Relaxed structures: IrRh2Ga3

In IrRh2Ga3, every Ir atom was replaced by Ni, Ru or Pd. Each began in the structure of IrRh2Ga3, and the atoms and the lattice relaxed within its symmetry.

IrRh2Ga3 (P4/mmm), relaxed in LDA (GPAW):
{"group": "P4/mmm", "cell": {"a": 2.984, "c": 8.964}, "sites": [["Ga", "1d", 0.5, 0.5, 0.5], ["Ga", "2h", 0.5, 0.5, 0.1699], ["Ir", "1a", 0, 0, 0], ["Rh", "2g", 0, 0, 0.3343]]}

IrRh2Ga3 (P4/mmm), relaxed in MS1 (VASP):
{"group": "P4/mmm", "cell": {"a": 2.994, "c": 9.032}, "sites": [["Ga", "1d", 0.5, 0.5, 0.5], ["Ga", "2h", 0.5, 0.5, 0.1682], ["Ir", "1a", 0, 0, 0], ["Rh", "2g", 0, 0, 0.3337]]}

IrRh2Ga3 (P4/mmm), relaxed in rSCAN (VASP):
{"group": "P4/mmm", "cell": {"a": 3.012, "c": 9.046}, "sites": [["Ga", "1d", 0.5, 0.5, 0.5], ["Ga", "2h", 0.5, 0.5, 0.1693], ["Ir", "1a", 0, 0, 0], ["Rh", "2g", 0, 0, 0.3342]]}

IrRh2Ga3 (P4/mmm), relaxed in BLYP (SIESTA):
{"group": "P4/mmm", "cell": {"a": 3.112, "c": 9.347}, "sites": [["Ga", "1d", 0.5, 0.5, 0.5], ["Ga", "2h", 0.5, 0.5, 0.1687], ["Ir", "1a", 0, 0, 0], ["Rh", "2g", 0, 0, 0.3341]]}

NiRh2Ga3 (P4/mmm), relaxed in LDA (GPAW):
{"group": "P4/mmm", "cell": {"a": 2.961, "c": 8.67}, "sites": [["Ga", "1d", 0.5, 0.5, 0.5], ["Ga", "2h", 0.5, 0.5, 0.1542], ["Ni", "1a", 0, 0, 0], ["Rh", "2g", 0, 0, 0.3272]]}

NiRh2Ga3 (P4/mmm), relaxed in MS1 (VASP):
{"group": "P4/mmm", "cell": {"a": 2.999, "c": 8.615}, "sites": [["Ga", "1d", 0.5, 0.5, 0.5], ["Ga", "2h", 0.5, 0.5, 0.1538], ["Ni", "1a", 0, 0, 0], ["Rh", "2g", 0, 0, 0.3268]]}

NiRh2Ga3 (P4/mmm), relaxed in rSCAN (VASP):
{"group": "P4/mmm", "cell": {"a": 2.999, "c": 8.703}, "sites": [["Ga", "1d", 0.5, 0.5, 0.5], ["Ga", "2h", 0.5, 0.5, 0.1532], ["Ni", "1a", 0, 0, 0], ["Rh", "2g", 0, 0, 0.3269]]}

NiRh2Ga3 (P4/mmm), relaxed in HSE06 (our DFT code):
{"group": "P4/mmm", "cell": {"a": 3.01, "c": 8.61}, "sites": [["Ga", "1d", 0.5, 0.5, 0.5], ["Ga", "2h", 0.5, 0.5, 0.154], ["Ni", "1a", 0, 0, 0], ["Rh", "2g", 0, 0, 0.3274]]}

NiRh2Ga3 (P4/mmm), relaxed in BLYP (SIESTA):
{"group": "P4/mmm", "cell": {"a": 3.126, "c": 8.886}, "sites": [["Ga", "1d", 0.5, 0.5, 0.5], ["Ga", "2h", 0.5, 0.5, 0.155], ["Ni", "1a", 0, 0, 0], ["Rh", "2g", 0, 0, 0.3251]]}

RuRh2Ga3 (P4/mmm), relaxed in LDA (GPAW):
{"group": "P4/mmm", "cell": {"a": 2.976, "c": 8.891}, "sites": [["Ga", "1d", 0.5, 0.5, 0.5], ["Ga", "2h", 0.5, 0.5, 0.1617], ["Rh", "2g", 0, 0, 0.3346], ["Ru", "1a", 0, 0, 0]]}

RuRh2Ga3 (P4/mmm), relaxed in rSCAN (VASP):
{"group": "P4/mmm", "cell": {"a": 3.01, "c": 8.964}, "sites": [["Ga", "1d", 0.5, 0.5, 0.5], ["Ga", "2h", 0.5, 0.5, 0.1613], ["Rh", "2g", 0, 0, 0.3348], ["Ru", "1a", 0, 0, 0]]}

RuRh2Ga3 (P4/mmm), relaxed in HSE06 (our DFT code):
{"group": "P4/mmm", "cell": {"a": 3.006, "c": 8.911}, "sites": [["Ga", "1d", 0.5, 0.5, 0.5], ["Ga", "2h", 0.5, 0.5, 0.16], ["Rh", "2g", 0, 0, 0.335], ["Ru", "1a", 0, 0, 0]]}

PdRh2Ga3 (P4/mmm), relaxed in PBEsol (our DFT code):
{"group": "P4/mmm", "cell": {"a": 2.92, "c": 9.685}, "sites": [["Ga", "1d", 0.5, 0.5, 0.5], ["Ga", "2h", 0.5, 0.5, 0.175], ["Pd", "1a", 0, 0, 0], ["Rh", "2g", 0, 0, 0.3375]]}

PdRh2Ga3 (P4/mmm), relaxed in LDA (GPAW):
{"group": "P4/mmm", "cell": {"a": 2.906, "c": 9.576}, "sites": [["Ga", "1d", 0.5, 0.5, 0.5], ["Ga", "2h", 0.5, 0.5, 0.1741], ["Pd", "1a", 0, 0, 0], ["Rh", "2g", 0, 0, 0.337]]}

PdRh2Ga3 (P4/mmm), relaxed in rSCAN (VASP):
{"group": "P4/mmm", "cell": {"a": 2.933, "c": 9.723}, "sites": [["Ga", "1d", 0.5, 0.5, 0.5], ["Ga", "2h", 0.5, 0.5, 0.1762], ["Pd", "1a", 0, 0, 0], ["Rh", "2g", 0, 0, 0.338]]}

PdRh2Ga3 (P4/mmm), relaxed in HSE06 (our DFT code):
{"group": "P4/mmm", "cell": {"a": 2.905, "c": 9.877}, "sites": [["Ga", "1d", 0.5, 0.5, 0.5], ["Ga", "2h", 0.5, 0.5, 0.1773], ["Pd", "1a", 0, 0, 0], ["Rh", "2g", 0, 0, 0.3382]]}

NiRh2Ga3 (P4/mmm), held on the lattice of IrRh2Ga3, relaxed in r2SCAN (our DFT code):
{"group": "P4/mmm", "cell": {"a": 3.008, "c": 9.043}, "sites": [["Ga", "1d", 0.5, 0.5, 0.5], ["Ga", "2h", 0.5, 0.5, 0.1555], ["Ni", "1a", 0, 0, 0], ["Rh", "2g", 0, 0, 0.3287]]}

NiRh2Ga3 (P4/mmm), held on the lattice of IrRh2Ga3, relaxed in PBEsol (our DFT code):
{"group": "P4/mmm", "cell": {"a": 3.001, "c": 9.015}, "sites": [["Ga", "1d", 0.5, 0.5, 0.5], ["Ga", "2h", 0.5, 0.5, 0.156], ["Ni", "1a", 0, 0, 0], ["Rh", "2g", 0, 0, 0.3286]]}

NiRh2Ga3 (P4/mmm), held on the lattice of IrRh2Ga3, relaxed in LDA (GPAW):
{"group": "P4/mmm", "cell": {"a": 2.984, "c": 8.964}, "sites": [["Ga", "1d", 0.5, 0.5, 0.5], ["Ga", "2h", 0.5, 0.5, 0.1555], ["Ni", "1a", 0, 0, 0], ["Rh", "2g", 0, 0, 0.3282]]}

NiRh2Ga3 (P4/mmm), held on the lattice of IrRh2Ga3, relaxed in rSCAN (VASP):
{"group": "P4/mmm", "cell": {"a": 3.013, "c": 9.044}, "sites": [["Ga", "1d", 0.5, 0.5, 0.5], ["Ga", "2h", 0.5, 0.5, 0.1552], ["Ni", "1a", 0, 0, 0], ["Rh", "2g", 0, 0, 0.3285]]}

NiRh2Ga3 (P4/mmm), held on the lattice of IrRh2Ga3, relaxed in HSE06 (our DFT code):
{"group": "P4/mmm", "cell": {"a": 3.003, "c": 9.039}, "sites": [["Ga", "1d", 0.5, 0.5, 0.5], ["Ga", "2h", 0.5, 0.5, 0.1561], ["Ni", "1a", 0, 0, 0], ["Rh", "2g", 0, 0, 0.3301]]}
